Relaxed structures: Ba2CaMoO6

Films of Ba2CaMoO6 with (110) faces were cut to different thicknesses. Each has the bulk's composition, and bare surfaces. The in-plane lattice was held at the bulk's, and all atoms relaxed.

Ba2CaMoO6 (Fm-3m), relaxed in PBE (VASP):
{"group": "Fm-3m", "cell": {"a": 8.456}, "sites": [["Ba", "8c", 0.25, 0.25, 0.25], ["Ca", "4a", 0, 0, 0], ["Mo", "4b", 0, 0, 0.5], ["O", "24e", 0, 0, 0.2712]]}

The (110) surface of Ba2CaMoO6 (Fm-3m), 6.0 Å film, relaxed in PBE (VASP):
20
Lattice="5.979 0 0 0 8.4556 0 0 0 18.7267" pbc="T T F"
O 1.53 0 6.793
O 4.449 0 6.793
Mo 2.99 0 7.831
Ca 2.99 4.228 7.799
O 2.99 1.957 7.985
O 2.99 6.499 7.985
Ba 0 1.908 8.117
Ba 0 6.548 8.117
O 1.349 4.228 9.21
O 4.63 4.228 9.21
O 1.641 0 9.517
O 4.339 0 9.517
Ba 2.99 2.32 10.61
Ba 2.99 6.136 10.61
O 0 2.271 10.742
O 0 6.185 10.742
Ca 0 0 10.928
Mo 0 4.228 10.896
O 1.459 4.228 11.933
O 4.52 4.228 11.933

The (110) surface of Ba2CaMoO6 (Fm-3m), 9.0 Å film, relaxed in PBE (VASP):
30
Lattice="5.979 0 0 0 8.4556 0 0 0 21.7175" pbc="T T F"
O 1.53 0 6.595
O 4.449 0 6.595
Mo 2.99 0 7.64
O 2.99 1.959 7.892
O 2.99 6.497 7.892
Ba 0 1.814 8.023
Ca 2.99 4.228 8.048
Ba 0 6.641 8.023
O 1.592 0 9.261
O 4.387 0 9.261
O 1.336 4.228 9.453
O 4.643 4.228 9.453
Ca 0 0 10.859
Ba 2.99 1.886 10.859
O 0 2.303 10.859
Mo 0 4.228 10.859
O 0 6.153 10.859
Ba 2.99 6.57 10.859
O 1.336 4.228 12.265
O 4.643 4.228 12.265
O 1.592 0 12.456
O 4.387 0 12.456
Ba 0 1.814 13.694
Ca 2.99 4.228 13.67
Ba 0 6.641 13.694
O 2.99 1.959 13.825
O 2.99 6.497 13.825
Mo 2.99 0 14.077
O 1.53 0 15.122
O 4.449 0 15.122

The (110) surface of Ba2CaMoO6 (Fm-3m), 12.0 Å film, relaxed in PBE (VASP):
40
Lattice="5.979 0 0 0 8.4556 0 0 0 24.7083" pbc="T T F"
O 1.535 0 6.685
O 4.444 0 6.685
Mo 2.99 0 7.733
Ca 2.99 4.228 7.915
O 2.99 1.954 7.964
O 2.99 6.502 7.964
Ba 0 1.831 8.086
Ba 0 6.624 8.086
O 1.309 4.228 9.28
O 4.67 4.228 9.28
O 1.608 0 9.383
O 4.371 0 9.383
Ba 2.99 2.016 10.739
Ba 2.99 6.439 10.739
O 0 2.297 10.792
Mo 0 4.228 10.778
O 0 6.159 10.792
Ca 0 0 11.001
O 1.405 4.228 12.042
O 4.574 4.228 12.042
O 1.585 0 12.666
O 4.394 0 12.666
Ca 2.99 4.228 13.707
Mo 2.99 0 13.931
O 2.99 1.931 13.916
O 2.99 6.525 13.916
Ba 0 2.211 13.969
Ba 0 6.244 13.969
O 1.381 4.228 15.325
O 4.598 4.228 15.325
O 1.68 0 15.429
O 4.299 0 15.429
Ba 2.99 2.397 16.622
Ba 2.99 6.059 16.622
O 0 2.274 16.744
O 0 6.182 16.744
Ca 0 0 16.793
Mo 0 4.228 16.976
O 1.454 4.228 18.024
O 4.525 4.228 18.024
